Relaxed structures: Sr4Ti4O11

In Sr4Ti4O11, every Ti atom was replaced by Zr or Hf. Each began in the structure of Sr4Ti4O11, and the atoms and the lattice relaxed within its symmetry.

Sr4Ti4O11 (Amm2), spin-polarized, relaxed in PBEsol (VASP):
{"group": "Amm2", "cell": {"a": 7.82, "b": 7.809, "c": 7.804}, "sites": [["O", "2a", 0, 0, 0.2489], ["O", "2a", 0, 0, 0.7639], ["O", "2b", 0.5, 0, 0.7146], ["O", "4d", 0, 0.2419, 0.5071], ["O", "4e", 0.5, 0.2207, 0.0032], ["O", "8f", 0.2541, 0.2397, 0.257], ["Sr", "4c", 0.2361, 0, 0.5088], ["Sr", "4c", 0.24, 0, 0.008], ["Ti", "4d", 0, 0.2475, 0.2575], ["Ti", "4e", 0.5, 0.2366, 0.7575]]}

Sr4Zr4O11 (Amm2), relaxed in PBEsol (VASP):
{"group": "Amm2", "cell": {"a": 8.316, "b": 8.117, "c": 8.16}, "sites": [["O", "2a", 0, 0, 0.2046], ["O", "2a", 0, 0, 0.821], ["O", "2b", 0.5, 0, 0.6852], ["O", "4d", 0, 0.1922, 0.5098], ["O", "4e", 0.5, 0.1984, 0.0021], ["O", "8f", 0.2511, 0.2443, 0.257], ["Sr", "4c", 0.2462, 0, 0.5047], ["Sr", "4c", 0.251, 0, 0.0178], ["Zr", "4d", 0, 0.2486, 0.7601], ["Zr", "4e", 0.5, 0.2458, 0.756]]}

Sr4Hf4O11 (Amm2), relaxed in r2SCAN (VASP):
{"group": "Amm2", "cell": {"a": 8.255, "b": 8.09, "c": 8.133}, "sites": [["Hf", "4d", 0, 0.2492, 0.2578], ["Hf", "4e", 0.5, 0.2486, 0.2563], ["O", "2a", 0, 0, 0.2056], ["O", "2a", 0, 0, 0.8064], ["O", "2b", 0.5, 0, 0.7102], ["O", "4d", 0, 0.2001, 0.5072], ["O", "4e", 0.5, 0.2098, 0.0047], ["O", "8f", 0.2509, 0.2481, 0.2566], ["Sr", "4c", 0.2483, 0, 0.5112], ["Sr", "4c", 0.2509, 0, 0.0083]]}

Sr4Hf4O11 (Amm2), relaxed in PBEsol (VASP):
{"group": "Amm2", "cell": {"a": 8.239, "b": 8.054, "c": 8.099}, "sites": [["Hf", "4d", 0, 0.2497, 0.2528], ["Hf", "4e", 0.5, 0.2498, 0.2551], ["O", "2a", 0, 0, 0.6997], ["O", "2b", 0.5, 0, 0.2006], ["O", "2b", 0.5, 0, 0.8085], ["O", "4d", 0, 0.2056, 0.0008], ["O", "4e", 0.5, 0.1967, 0.5046], ["O", "8f", 0.2491, 0.2477, 0.2531], ["Sr", "4c", 0.2491, 0, 0.0075], ["Sr", "4c", 0.2521, 0, 0.5067]]}

Sr4Hf4O11 (Amm2), held on the lattice of Sr4Ti4O11, relaxed in r2SCAN (VASP):
{"group": "Amm2", "cell": {"a": 7.856, "b": 7.851, "c": 7.846}, "sites": [["Hf", "4d", 0, 0.2386, 0.255], ["Hf", "4e", 0.5, 0.2465, 0.2516], ["O", "2a", 0, 0, 0.715], ["O", "2b", 0.5, 0, 0.1833], ["O", "2b", 0.5, 0, 0.8045], ["O", "4d", 0, 0.2075, 0.0039], ["O", "4e", 0.5, 0.1899, 0.5025], ["O", "8f", 0.2492, 0.2408, 0.2583], ["Sr", "4c", 0.2468, 0, 0.9965], ["Sr", "4c", 0.2474, 0, 0.5106]]}

Sr4Hf4O11 (Amm2), held on the lattice of Sr4Ti4O11, relaxed in PBEsol (VASP):
{"group": "Amm2", "cell": {"a": 7.82, "b": 7.809, "c": 7.805}, "sites": [["Hf", "4d", 0, 0.2467, 0.254], ["Hf", "4e", 0.5, 0.2387, 0.2573], ["O", "2a", 0, 0, 0.1819], ["O", "2a", 0, 0, 0.8102], ["O", "2b", 0.5, 0, 0.7127], ["O", "4d", 0, 0.1866, 0.506], ["O", "4e", 0.5, 0.203, 0.0067], ["O", "8f", 0.2507, 0.2365, 0.2662], ["Sr", "4c", 0.2527, 0, 0.5113], ["Sr", "4c", 0.2533, 0, 0.9998]]}
